Relaxed structures: TiPd3

In TiPd3, one Ti atom in 12 (site 2 of 2) was replaced by V, Mn or Mo. All runs used one cell of 48 atoms, in which the atoms and the lattice relaxed.

V substituting for Ti (site 2 of 2) in TiPd3 (P63/mmc), 1 in 12, spin-polarized, relaxed in r2SCAN:
{"group": "P-62m", "cell": {"a": 9.544, "c": 8.98}, "sites": [["Pd", "3f", 0, 0.8327, 0], ["Pd", "3g", 0, 0.5003, 0.5], ["Pd", "6i", 0, 0.167, 0.2483], ["Pd", "6j", 0.1665, 0.6666, 0], ["Pd", "6k", 0.1675, 0.3353, 0.5], ["Pd", "12l", 0.1665, 0.5003, 0.2496], ["Ti", "2d", "1/3", "2/3", 0.5], ["Ti", "3f", 0, 0.3322, 0], ["Ti", "6i", 0, 0.6672, 0.251], ["V", "1b", 0, 0, 0.5]]}

V substituting for Ti (site 2 of 2) in TiPd3 (P63/mmc), 1 in 12, spin-polarized, relaxed in PBEsol:
{"group": "P-62m", "cell": {"a": 9.474, "c": 8.92}, "sites": [["Pd", "3f", 0, 0.8333, 0], ["Pd", "3g", 0, 0.5001, 0.5], ["Pd", "6i", 0, 0.1664, 0.2502], ["Pd", "6j", 0.1667, 0.6665, 0], ["Pd", "6k", 0.1664, 0.3332, 0.5], ["Pd", "12l", 0.1667, 0.4999, 0.2499], ["Ti", "2d", "1/3", "2/3", 0.5], ["Ti", "3f", 0, 0.3327, 0], ["Ti", "6i", 0, 0.6669, 0.2504], ["V", "1b", 0, 0, 0.5]]}

Mn substituting for Ti (site 2 of 2) in TiPd3 (P63/mmc), 1 in 12, spin-polarized, relaxed in r2SCAN:
{"group": "P-62m", "cell": {"a": 9.553, "c": 8.967}, "sites": [["Mn", "1b", 0, 0, 0.5], ["Pd", "3f", 0, 0.8329, 0], ["Pd", "3g", 0, 0.5001, 0.5], ["Pd", "6i", 0, 0.1688, 0.2472], ["Pd", "6j", 0.1664, 0.6668, 0], ["Pd", "6k", 0.1682, 0.3364, 0.5], ["Pd", "12l", 0.1666, 0.5009, 0.2497], ["Ti", "2d", "1/3", "2/3", 0.5], ["Ti", "3f", 0, 0.3307, 0], ["Ti", "6i", 0, 0.6673, 0.251]]}

Mn substituting for Ti (site 2 of 2) in TiPd3 (P63/mmc), 1 in 12, spin-polarized, relaxed in PBEsol:
{"group": "P-62m", "cell": {"a": 9.485, "c": 8.908}, "sites": [["Mn", "1b", 0, 0, 0.5], ["Pd", "3f", 0, 0.8332, 0], ["Pd", "3g", 0, 0.5, 0.5], ["Pd", "6i", 0, 0.1683, 0.2478], ["Pd", "6j", 0.1666, 0.6667, 0], ["Pd", "6k", 0.1675, 0.3355, 0.5], ["Pd", "12l", 0.1666, 0.5007, 0.2498], ["Ti", "2d", "1/3", "2/3", 0.5], ["Ti", "3f", 0, 0.331, 0], ["Ti", "6i", 0, 0.6674, 0.251]]}

Mo substituting for Ti (site 2 of 2) in TiPd3 (P63/mmc), 1 in 12, relaxed in r2SCAN:
{"group": "P-62m", "cell": {"a": 9.53, "c": 9.018}, "sites": [["Mo", "1b", 0, 0, 0.5], ["Pd", "3f", 0, 0.8326, 0], ["Pd", "3g", 0, 0.5007, 0.5], ["Pd", "6i", 0, 0.166, 0.2501], ["Pd", "6j", 0.1663, 0.6666, 0], ["Pd", "6k", 0.1661, 0.8333, 0.5], ["Pd", "12l", 0.1668, 0.4997, 0.25], ["Ti", "2d", "1/3", "2/3", 0.5], ["Ti", "3f", 0, 0.3346, 0], ["Ti", "6i", 0, 0.6663, 0.2495]]}

Mo substituting for Ti (site 2 of 2) in TiPd3 (P63/mmc), 1 in 12, relaxed in PBEsol:
{"group": "P-62m", "cell": {"a": 9.47, "c": 8.953}, "sites": [["Mo", "1b", 0, 0, 0.5], ["Pd", "3f", 0, 0.8329, 0], ["Pd", "3g", 0, 0.5004, 0.5], ["Pd", "6i", 0, 0.1659, 0.2503], ["Pd", "6j", 0.1666, 0.6666, 0], ["Pd", "6k", 0.1663, 0.8337, 0.5], ["Pd", "12l", 0.1668, 0.4997, 0.25], ["Ti", "2d", "1/3", "2/3", 0.5], ["Ti", "3f", 0, 0.3345, 0], ["Ti", "6i", 0, 0.6662, 0.2494]]}
